Relaxed structures: TiMo2Se6

In TiMo2Se6, one Se atom in 24 (site 6 of 6) was replaced by As, Sb or Te. All runs used one cell of 36 atoms, in which the atoms and the lattice relaxed.

As substituting for Se (site 6 of 6) in TiMo2Se6 (P3m1), 1 in 24, relaxed in r2SCAN+rVV10:
{"group": "P3m1", "cell": {"a": 6.743, "c": 19.112}, "sites": [["As", "1a", 0, 0, 0.088], ["Mo", "1b", "1/3", "2/3", 0.3301], ["Mo", "1c", "2/3", "1/3", 0.0041], ["Mo", "3d", 0.1666, 0.3332, 0.0035], ["Mo", "3d", 0.3332, 0.1666, 0.3304], ["Se", "1a", 0, 0, 0.9183], ["Se", "1b", "1/3", "2/3", 0.5807], ["Se", "1b", "1/3", "2/3", 0.751], ["Se", "1c", "2/3", "1/3", 0.2453], ["Se", "1c", "2/3", "1/3", 0.416], ["Se", "3d", 0.0008, 0.5004, 0.0884], ["Se", "3d", 0.166, 0.332, 0.2451], ["Se", "3d", 0.1668, 0.3337, 0.416], ["Se", "3d", 0.3333, 0.1666, 0.751], ["Se", "3d", 0.3333, 0.1667, 0.5806], ["Se", "3d", 0.5011, 0.0023, 0.9181], ["Ti", "1a", 0, 0, 0.6659], ["Ti", "3d", 0.5, 0, 0.6657]]}

As substituting for Se (site 6 of 6) in TiMo2Se6 (P3m1), 1 in 24, relaxed in rVV10:
{"group": "P3m1", "cell": {"a": 6.846, "c": 19.068}, "sites": [["As", "1a", 0, 0, 0.0888], ["Mo", "1b", "1/3", "2/3", 0.3312], ["Mo", "1c", "2/3", "1/3", 0.0023], ["Mo", "3d", 0.1666, 0.3332, 0.0017], ["Mo", "3d", 0.3332, 0.1666, 0.3315], ["Se", "1a", 0, 0, 0.9154], ["Se", "1b", "1/3", "2/3", 0.5799], ["Se", "1b", "1/3", "2/3", 0.7528], ["Se", "1c", "2/3", "1/3", 0.2446], ["Se", "1c", "2/3", "1/3", 0.4187], ["Se", "3d", 0.0009, 0.5005, 0.0886], ["Se", "3d", 0.166, 0.3319, 0.2444], ["Se", "3d", 0.1668, 0.3337, 0.4187], ["Se", "3d", 0.3333, 0.1666, 0.5799], ["Se", "3d", 0.3333, 0.1667, 0.7528], ["Se", "3d", 0.501, 0.002, 0.915], ["Ti", "1a", 0, 0, 0.6663], ["Ti", "3d", 0, 0.5, 0.6661]]}

Sb substituting for Se (site 6 of 6) in TiMo2Se6 (P3m1), 1 in 24, relaxed in r2SCAN+rVV10:
{"group": "P3m1", "cell": {"a": 6.759, "c": 19.154}, "sites": [["Mo", "1b", "1/3", "2/3", 0.333], ["Mo", "1c", "2/3", "1/3", 0.0006], ["Mo", "3d", 0.169, 0.3379, 0.9996], ["Mo", "3d", 0.3332, 0.1666, 0.3321], ["Sb", "1a", 0, 0, 0.0981], ["Se", "1a", 0, 0, 0.9175], ["Se", "1b", "1/3", "2/3", 0.5813], ["Se", "1b", "1/3", "2/3", 0.7509], ["Se", "1c", "2/3", "1/3", 0.247], ["Se", "1c", "2/3", "1/3", 0.4173], ["Se", "3d", 0.0006, 0.5003, 0.0851], ["Se", "3d", 0.1663, 0.3326, 0.4178], ["Se", "3d", 0.167, 0.3339, 0.2476], ["Se", "3d", 0.3331, 0.1665, 0.7509], ["Se", "3d", 0.3335, 0.1667, 0.5812], ["Se", "3d", 0.5013, 0.0026, 0.9147], ["Ti", "1a", 0, 0, 0.6659], ["Ti", "3d", 0.5, 0, 0.6659]]}

Sb substituting for Se (site 6 of 6) in TiMo2Se6 (P3m1), 1 in 24, relaxed in rVV10:
{"group": "P3m1", "cell": {"a": 6.862, "c": 19.168}, "sites": [["Mo", "1b", "1/3", "2/3", 0.3342], ["Mo", "1c", "2/3", "1/3", 0.999], ["Mo", "3d", 0.169, 0.3381, 0.998], ["Mo", "3d", 0.3333, 0.1666, 0.3333], ["Sb", "1a", 0, 0, 0.0982], ["Se", "1a", 0, 0, 0.9148], ["Se", "1b", "1/3", "2/3", 0.5805], ["Se", "1b", "1/3", "2/3", 0.7523], ["Se", "1c", "2/3", "1/3", 0.2466], ["Se", "1c", "2/3", "1/3", 0.4199], ["Se", "3d", 0.0007, 0.5004, 0.0851], ["Se", "3d", 0.1663, 0.3327, 0.4204], ["Se", "3d", 0.167, 0.334, 0.2474], ["Se", "3d", 0.333, 0.1665, 0.7522], ["Se", "3d", 0.3334, 0.1667, 0.5805], ["Se", "3d", 0.5012, 0.0024, 0.9119], ["Ti", "1a", 0, 0, 0.6661], ["Ti", "3d", 0, 0.5, 0.6661]]}

Te substituting for Se (site 6 of 6) in TiMo2Se6 (P3m1), 1 in 24, relaxed in r2SCAN+rVV10:
{"group": "P3m1", "cell": {"a": 6.746, "c": 19.45}, "sites": [["Mo", "1b", "1/3", "2/3", 0.3364], ["Mo", "1c", "2/3", "1/3", 0.9975], ["Mo", "3d", 0.169, 0.338, 0.9972], ["Mo", "3d", 0.3334, 0.1667, 0.3355], ["Se", "1a", 0, 0, 0.9153], ["Se", "1b", "1/3", "2/3", 0.582], ["Se", "1b", "1/3", "2/3", 0.7493], ["Se", "1c", "2/3", "1/3", 0.2513], ["Se", "1c", "2/3", "1/3", 0.4195], ["Se", "3d", 0.1663, 0.3325, 0.4199], ["Se", "3d", 0.1676, 0.3352, 0.2519], ["Se", "3d", 0.3331, 0.1666, 0.7492], ["Se", "3d", 0.3335, 0.1667, 0.5819], ["Se", "3d", 0.5001, 0.0001, 0.0816], ["Se", "3d", 0.5006, 0.0012, 0.913], ["Te", "1a", 0, 0, 0.0925], ["Ti", "1a", 0, 0, 0.6653], ["Ti", "3d", 0.5, 0, 0.6655]]}

Te substituting for Se (site 6 of 6) in TiMo2Se6 (P3m1), 1 in 24, relaxed in rVV10:
{"group": "P3m1", "cell": {"a": 6.848, "c": 19.408}, "sites": [["Mo", "1b", "1/3", "2/3", 0.3369], ["Mo", "1c", "2/3", "1/3", 0.9968], ["Mo", "3d", 0.1691, 0.3382, 0.9965], ["Mo", "3d", 0.3334, 0.1667, 0.3358], ["Se", "1a", 0, 0, 0.9131], ["Se", "1b", "1/3", "2/3", 0.581], ["Se", "1b", "1/3", "2/3", 0.751], ["Se", "1c", "2/3", "1/3", 0.2498], ["Se", "1c", "2/3", "1/3", 0.4214], ["Se", "3d", 0.1662, 0.3324, 0.4219], ["Se", "3d", 0.1678, 0.3356, 0.2507], ["Se", "3d", 0.3331, 0.1665, 0.7509], ["Se", "3d", 0.3335, 0.1668, 0.5809], ["Se", "3d", 0.5, 0.0001, 0.0826], ["Se", "3d", 0.5006, 0.0012, 0.9107], ["Te", "1a", 0, 0, 0.0936], ["Ti", "1a", 0, 0, 0.6654], ["Ti", "3d", 0.5, 0, 0.6657]]}
